Relaxed structures: InGa3N2As2

Biaxial strain was applied to InGa3N2As2 in the (001) plane. Positive strain is tensile. Indices refer to the conventional cell of the ordered crystal (Pm). The atoms and the rest of the lattice relaxed, so that the only stress is the imposed one.

InGa3N2As2 (Pm), relaxed in WC (SIESTA):
{"group": "Pm", "cell": {"a": 6.112, "b": 3.613, "c": 6.451, "beta": 91.35}, "sites": [["As", "1b", 0.3685, 0.5, 0.8288], ["As", "1b", 0.8622, 0.5, 0.1483], ["Ga", "1a", 0.5392, 0, 0.6371], ["Ga", "1b", 0.4719, 0.5, 0.2098], ["Ga", "1b", 0.9637, 0.5, 0.7869], ["In", "1a", 0.0464, 0, 0.3738], ["N", "1a", 0.4033, 0, 0.3522], ["N", "1a", 0.8648, 0, 0.6632]]}

InGa3N2As2 (Pm), +0.75% biaxial strain in the (001) plane, relaxed in PBEsol (VASP):
{"group": "Pm", "cell": {"a": 6.116, "b": 3.607, "c": 6.366, "beta": 91.47}, "sites": [["As", "1b", 0.3675, 0.5, 0.827], ["As", "1b", 0.861, 0.5, 0.1501], ["Ga", "1a", 0.541, 0, 0.637], ["Ga", "1b", 0.4715, 0.5, 0.2098], ["Ga", "1b", 0.9623, 0.5, 0.7869], ["In", "1a", 0.0488, 0, 0.374], ["N", "1a", 0.4036, 0, 0.3514], ["N", "1a", 0.8642, 0, 0.6638]]}

InGa3N2As2 (Pm), +0.75% biaxial strain in the (001) plane, relaxed in WC (SIESTA):
{"group": "Pm", "cell": {"a": 6.157, "b": 3.641, "c": 6.411, "beta": 91.37}, "sites": [["As", "1b", 0.3678, 0.5, 0.8265], ["As", "1b", 0.8617, 0.5, 0.1511], ["Ga", "1a", 0.5403, 0, 0.637], ["Ga", "1b", 0.472, 0.5, 0.2089], ["Ga", "1b", 0.963, 0.5, 0.7878], ["In", "1a", 0.0477, 0, 0.3737], ["N", "1a", 0.403, 0, 0.3509], ["N", "1a", 0.8645, 0, 0.6642]]}

InGa3N2As2 (Pm), +1.5% biaxial strain in the (001) plane, relaxed in PBEsol (VASP):
{"group": "Pm", "cell": {"a": 6.161, "b": 3.633, "c": 6.327, "beta": 91.49}, "sites": [["As", "1b", 0.367, 0.5, 0.8248], ["As", "1b", 0.8605, 0.5, 0.153], ["Ga", "1a", 0.5421, 0, 0.6369], ["Ga", "1b", 0.4715, 0.5, 0.209], ["Ga", "1b", 0.9616, 0.5, 0.7877], ["In", "1a", 0.0501, 0, 0.3738], ["N", "1a", 0.4032, 0, 0.3502], ["N", "1a", 0.8639, 0, 0.6647]]}

InGa3N2As2 (Pm), +1.5% biaxial strain in the (001) plane, relaxed in WC (SIESTA):
{"group": "Pm", "cell": {"a": 6.203, "b": 3.668, "c": 6.373, "beta": 91.37}, "sites": [["As", "1b", 0.3673, 0.5, 0.8243], ["As", "1b", 0.8612, 0.5, 0.1539], ["Ga", "1a", 0.5413, 0, 0.6368], ["Ga", "1b", 0.472, 0.5, 0.2081], ["Ga", "1b", 0.9624, 0.5, 0.7886], ["In", "1a", 0.0489, 0, 0.3735], ["N", "1a", 0.4026, 0, 0.3497], ["N", "1a", 0.8643, 0, 0.6652]]}

InGa3N2As2 (Pm), +2.25% biaxial strain in the (001) plane, relaxed in PBEsol (VASP):
{"group": "Pm", "cell": {"a": 6.207, "b": 3.66, "c": 6.291, "beta": 91.49}, "sites": [["As", "1b", 0.3665, 0.5, 0.8227], ["As", "1b", 0.8601, 0.5, 0.1557], ["Ga", "1a", 0.543, 0, 0.6369], ["Ga", "1b", 0.4716, 0.5, 0.2083], ["Ga", "1b", 0.9608, 0.5, 0.7883], ["In", "1a", 0.0514, 0, 0.3736], ["N", "1a", 0.4029, 0, 0.349], ["N", "1a", 0.8636, 0, 0.6655]]}

InGa3N2As2 (Pm), +2.25% biaxial strain in the (001) plane, relaxed in WC (SIESTA):
{"group": "Pm", "cell": {"a": 6.249, "b": 3.695, "c": 6.336, "beta": 91.36}, "sites": [["As", "1b", 0.3668, 0.5, 0.8222], ["As", "1b", 0.8607, 0.5, 0.1567], ["Ga", "1a", 0.5423, 0, 0.6368], ["Ga", "1b", 0.472, 0.5, 0.2073], ["Ga", "1b", 0.9617, 0.5, 0.7893], ["In", "1a", 0.0501, 0, 0.3732], ["N", "1a", 0.4023, 0, 0.3485], ["N", "1a", 0.864, 0, 0.6661]]}

InGa3N2As2 (Pm), +2.25% biaxial strain in the (001) plane, other dimensions held, relaxed in PBEsol (VASP):
{"group": "Pm", "cell": {"a": 6.207, "b": 3.66, "c": 6.406, "beta": 91.49}, "sites": [["As", "1b", 0.368, 0.5, 0.8248], ["As", "1b", 0.8615, 0.5, 0.1528], ["Ga", "1a", 0.5415, 0, 0.6361], ["Ga", "1b", 0.4721, 0.5, 0.2093], ["Ga", "1b", 0.9616, 0.5, 0.7878], ["In", "1a", 0.0491, 0, 0.3743], ["N", "1a", 0.4026, 0, 0.3511], ["N", "1a", 0.8637, 0, 0.6639]]}

InGa3N2As2 (Pm), +2.25% biaxial strain in the (001) plane, other dimensions held, relaxed in WC (SIESTA):
{"group": "Pm", "cell": {"a": 6.249, "b": 3.695, "c": 6.45, "beta": 91.39}, "sites": [["As", "1b", 0.3683, 0.5, 0.8243], ["As", "1b", 0.8621, 0.5, 0.1538], ["Ga", "1a", 0.5408, 0, 0.6361], ["Ga", "1b", 0.4725, 0.5, 0.2083], ["Ga", "1b", 0.9625, 0.5, 0.7887], ["In", "1a", 0.0479, 0, 0.3738], ["N", "1a", 0.4019, 0, 0.3506], ["N", "1a", 0.8641, 0, 0.6644]]}
